Relaxed structures: WMoO6

Biaxial strain was applied to WMoO6 in the (0001) plane. Positive strain is tensile. The atoms and the rest of the lattice relaxed, so that the only stress is the imposed one.

WMoO6 (R3m), relaxed in PBEsol (GPAW):
{"group": "R3m", "cell": {"a": 5.394, "c": 13.321}, "sites": [["Mo", "3a", 0, 0, 0.5038], ["O", "9b", 0.1668, 0.3336, 0.5659], ["O", "9b", 0.168, 0.3359, 0.0663], ["W", "3a", 0, 0, 0.0033]]}

WMoO6 (R3m), relaxed in r2SCAN (VASP):
{"group": "R3m", "cell": {"a": 5.41, "c": 13.374}, "sites": [["Mo", "3a", 0, 0, 0.4962], ["O", "9b", 0.0006, 0.5003, 0.7673], ["O", "9b", 0.0029, 0.5015, 0.267], ["W", "3a", 0, 0, 0.9969]]}

WMoO6 (R3m), -0.5% biaxial strain in the (0001) plane, relaxed in HSE06 (VASP):
{"group": "R3m", "cell": {"a": 5.362, "c": 13.41}, "sites": [["Mo", "3a", 0, 0, 0.5044], ["O", "9b", 0.1667, 0.3335, 0.5656], ["O", "9b", 0.1682, 0.3364, 0.0662], ["W", "3a", 0, 0, 0.0038]]}

WMoO6 (R3m), -0.5% biaxial strain in the (0001) plane, relaxed in PBEsol (GPAW):
{"group": "R3m", "cell": {"a": 5.367, "c": 13.387}, "sites": [["Mo", "3a", 0, 0, 0.4962], ["O", "9b", 0.0012, 0.5006, 0.7674], ["O", "9b", 0.0035, 0.5018, 0.267], ["W", "3a", 0, 0, 0.9967]]}

WMoO6 (R3m), -0.5% biaxial strain in the (0001) plane, relaxed in r2SCAN (VASP):
{"group": "R3m", "cell": {"a": 5.383, "c": 13.438}, "sites": [["Mo", "3a", 0, 0, 0.4963], ["O", "9b", 0.0015, 0.5008, 0.7673], ["O", "9b", 0.0038, 0.5019, 0.267], ["W", "3a", 0, 0, 0.9969]]}

WMoO6 (R3m), -1% biaxial strain in the (0001) plane, relaxed in HSE06 (VASP):
{"group": "R3m", "cell": {"a": 5.335, "c": 13.473}, "sites": [["Mo", "3a", 0, 0, 0.5044], ["O", "9b", 0.1672, 0.3344, 0.5657], ["O", "9b", 0.1687, 0.3373, 0.0662], ["W", "3a", 0, 0, 0.0037]]}

WMoO6 (R3m), -1% biaxial strain in the (0001) plane, relaxed in PBEsol (GPAW):
{"group": "R3m", "cell": {"a": 5.34, "c": 13.455}, "sites": [["Mo", "3a", 0, 0, 0.4962], ["O", "9b", 0.0021, 0.501, 0.7674], ["O", "9b", 0.0045, 0.5022, 0.267], ["W", "3a", 0, 0, 0.9967]]}

WMoO6 (R3m), -1% biaxial strain in the (0001) plane, relaxed in r2SCAN (VASP):
{"group": "R3m", "cell": {"a": 5.356, "c": 13.504}, "sites": [["Mo", "3a", 0, 0, 0.4964], ["O", "9b", 0.0024, 0.5012, 0.7673], ["O", "9b", 0.0047, 0.5024, 0.267], ["W", "3a", 0, 0, 0.9969]]}

WMoO6 (R3m), -1.5% biaxial strain in the (0001) plane, relaxed in HSE06 (VASP):
{"group": "R3m", "cell": {"a": 5.308, "c": 13.538}, "sites": [["Mo", "3a", 0, 0, 0.4957], ["O", "9b", 0.002, 0.501, 0.7677], ["O", "9b", 0.0049, 0.5024, 0.2671], ["W", "3a", 0, 0, 0.9963]]}

WMoO6 (R3m), -1.5% biaxial strain in the (0001) plane, relaxed in PBEsol (GPAW):
{"group": "R3m", "cell": {"a": 5.313, "c": 13.523}, "sites": [["Mo", "3a", 0, 0, 0.4962], ["O", "9b", 0.003, 0.5015, 0.7674], ["O", "9b", 0.0054, 0.5027, 0.267], ["W", "3a", 0, 0, 0.9967]]}

WMoO6 (R3m), -1.5% biaxial strain in the (0001) plane, relaxed in r2SCAN (VASP):
{"group": "R3m", "cell": {"a": 5.329, "c": 13.571}, "sites": [["Mo", "3a", 0, 0, 0.5036], ["O", "9b", 0.1683, 0.3366, 0.566], ["O", "9b", 0.1695, 0.3389, 0.0664], ["W", "3a", 0, 0, 0.003]]}

WMoO6 (R3m), -1.5% biaxial strain in the (0001) plane, other dimensions held, relaxed in HSE06 (VASP):
{"group": "R3m", "cell": {"a": 5.308, "c": 13.349}, "sites": [["Mo", "3a", 0, 0, 0.4961], ["O", "9b", 0.0025, 0.5013, 0.7675], ["O", "9b", 0.0054, 0.5027, 0.2669], ["W", "3a", 0, 0, 0.9967]]}

WMoO6 (R3m), -1.5% biaxial strain in the (0001) plane, other dimensions held, relaxed in PBEsol (GPAW):
{"group": "R3m", "cell": {"a": 5.313, "c": 13.321}, "sites": [["Mo", "3a", 0, 0, 0.4966], ["O", "9b", 0.0035, 0.5018, 0.7673], ["O", "9b", 0.006, 0.503, 0.2669], ["W", "3a", 0, 0, 0.9971]]}

WMoO6 (R3m), -1.5% biaxial strain in the (0001) plane, other dimensions held, relaxed in r2SCAN (VASP):
{"group": "R3m", "cell": {"a": 5.329, "c": 13.374}, "sites": [["Mo", "3a", 0, 0, 0.5031], ["O", "9b", 0.1685, 0.3371, 0.5662], ["O", "9b", 0.1697, 0.3395, 0.0666], ["W", "3a", 0, 0, 0.0026]]}
